Relaxed structures: Sc3C2

In Sc3C2, one C atom in 14 was replaced by N or S. All runs used one cell of 35 atoms, in which the atoms and the lattice relaxed.

N substituting for C in Sc3C2 (P-3m1), 1 in 14, relaxed in r2SCAN:
{"group": "P3", "cell": {"a": 8.863, "c": 8.436}, "sites": [["C", "1a", 0, 0, 0.8286], ["C", "3d", 0.0504, 0.8095, 0.1726], ["C", "3d", 0.1432, 0.4291, 0.8308], ["C", "3d", 0.4287, 0.2867, 0.8292], ["C", "3d", 0.476, 0.0923, 0.1725], ["N", "1b", "1/3", "2/3", 0.1705], ["Sc", "1a", 0, 0, 0.2952], ["Sc", "1b", "1/3", "2/3", 0.7046], ["Sc", "1c", "2/3", "1/3", 0.9993], ["Sc", "3d", 0.0481, 0.8097, 0.7049], ["Sc", "3d", 0.0942, 0.6189, 0.9982], ["Sc", "3d", 0.1454, 0.4323, 0.2923], ["Sc", "3d", 0.2379, 0.0468, 0.9996], ["Sc", "3d", 0.4278, 0.284, 0.2956], ["Sc", "3d", 0.4757, 0.0951, 0.7051]]}

N substituting for C in Sc3C2 (P-3m1), 1 in 14, relaxed in PBEsol:
{"group": "P3", "cell": {"a": 8.776, "c": 8.317}, "sites": [["C", "1c", "2/3", "1/3", 0.1723], ["C", "3d", 0.0954, 0.4754, 0.1717], ["C", "3d", 0.1428, 0.7171, 0.8268], ["C", "3d", 0.2376, 0.1902, 0.1699], ["C", "3d", 0.4259, 0.1428, 0.8267], ["N", "1a", 0, 0, 0.8294], ["Sc", "1a", 0, 0, 0.2983], ["Sc", "1b", "1/3", "2/3", 0.0006], ["Sc", "1c", "2/3", "1/3", 0.7018], ["Sc", "3d", 0.0477, 0.2386, 0.0014], ["Sc", "3d", 0.0945, 0.4772, 0.7013], ["Sc", "3d", 0.1424, 0.714, 0.2979], ["Sc", "3d", 0.2341, 0.1876, 0.7049], ["Sc", "3d", 0.4281, 0.143, 0.2981], ["Sc", "3d", 0.4757, 0.3803, 0.0004]]}

N substituting for C in Sc3C2 (P-3m1), 1 in 14, relaxed in HSE06:
{"group": "P3", "cell": {"a": 8.855, "c": 8.466}, "sites": [["C", "1a", 0, 0, 0.8293], ["C", "3d", 0.0922, 0.6162, 0.1717], ["C", "3d", 0.142, 0.4288, 0.8298], ["C", "3d", 0.241, 0.0504, 0.1719], ["C", "3d", 0.4291, 0.2859, 0.8314], ["N", "1c", "2/3", "1/3", 0.1706], ["Sc", "1a", 0, 0, 0.2927], ["Sc", "1b", "1/3", "2/3", 0.9991], ["Sc", "1c", "2/3", "1/3", 0.7074], ["Sc", "3d", 0.0467, 0.8089, 0.9995], ["Sc", "3d", 0.0952, 0.6197, 0.7077], ["Sc", "3d", 0.1439, 0.4277, 0.2928], ["Sc", "3d", 0.2382, 0.048, 0.7075], ["Sc", "3d", 0.4319, 0.2868, 0.29], ["Sc", "3d", 0.475, 0.0939, 0.998]]}

S substituting for C in Sc3C2 (P-3m1), 1 in 14, relaxed in r2SCAN:
{"group": "P3", "cell": {"a": 8.944, "c": 8.431}, "sites": [["C", "1b", "1/3", "2/3", 0.8265], ["C", "3d", 0.0483, 0.8093, 0.8299], ["C", "3d", 0.1441, 0.4285, 0.1718], ["C", "3d", 0.4298, 0.2886, 0.1712], ["C", "3d", 0.4749, 0.096, 0.8271], ["S", "1a", 0, 0, 0.1802], ["Sc", "1a", 0, 0, 0.7083], ["Sc", "1b", "1/3", "2/3", 0.2955], ["Sc", "1c", "2/3", "1/3", 0.9972], ["Sc", "3d", 0.0529, 0.7834, 0.3095], ["Sc", "3d", 0.0967, 0.6214, 0.9972], ["Sc", "3d", 0.144, 0.4303, 0.7011], ["Sc", "3d", 0.2511, 0.0504, 0.9925], ["Sc", "3d", 0.4283, 0.288, 0.7024], ["Sc", "3d", 0.4729, 0.0961, 0.2946]]}

S substituting for C in Sc3C2 (P-3m1), 1 in 14, relaxed in PBEsol:
{"group": "P3", "cell": {"a": 8.854, "c": 8.315}, "sites": [["C", "1b", "1/3", "2/3", 0.826], ["C", "3d", 0.0483, 0.8093, 0.8292], ["C", "3d", 0.1439, 0.4287, 0.1721], ["C", "3d", 0.4298, 0.2885, 0.1717], ["C", "3d", 0.4753, 0.0961, 0.8261], ["S", "1a", 0, 0, 0.1805], ["Sc", "1a", 0, 0, 0.7052], ["Sc", "1b", "1/3", "2/3", 0.2981], ["Sc", "1c", "2/3", "1/3", 0.9971], ["Sc", "3d", 0.053, 0.7839, 0.3119], ["Sc", "3d", 0.0965, 0.6211, 0.9973], ["Sc", "3d", 0.1438, 0.4303, 0.6989], ["Sc", "3d", 0.2502, 0.0504, 0.9932], ["Sc", "3d", 0.4282, 0.2876, 0.7], ["Sc", "3d", 0.4728, 0.0961, 0.2971]]}

S substituting for C in Sc3C2 (P-3m1), 1 in 14, relaxed in HSE06:
{"group": "P3", "cell": {"a": 8.933, "c": 8.45}, "sites": [["C", "1c", "2/3", "1/3", 0.173], ["C", "3d", 0.0961, 0.4748, 0.1726], ["C", "3d", 0.1412, 0.7116, 0.8292], ["C", "3d", 0.2391, 0.1907, 0.1693], ["C", "3d", 0.4281, 0.1442, 0.8285], ["S", "1a", 0, 0, 0.8208], ["Sc", "1a", 0, 0, 0.2892], ["Sc", "1b", "1/3", "2/3", 0.0031], ["Sc", "1c", "2/3", "1/3", 0.7062], ["Sc", "3d", 0.0503, 0.2512, 0.0078], ["Sc", "3d", 0.0957, 0.4729, 0.7078], ["Sc", "3d", 0.1395, 0.7115, 0.2955], ["Sc", "3d", 0.2696, 0.2171, 0.6922], ["Sc", "3d", 0.4304, 0.1442, 0.297], ["Sc", "3d", 0.4753, 0.3785, 0.0027]]}
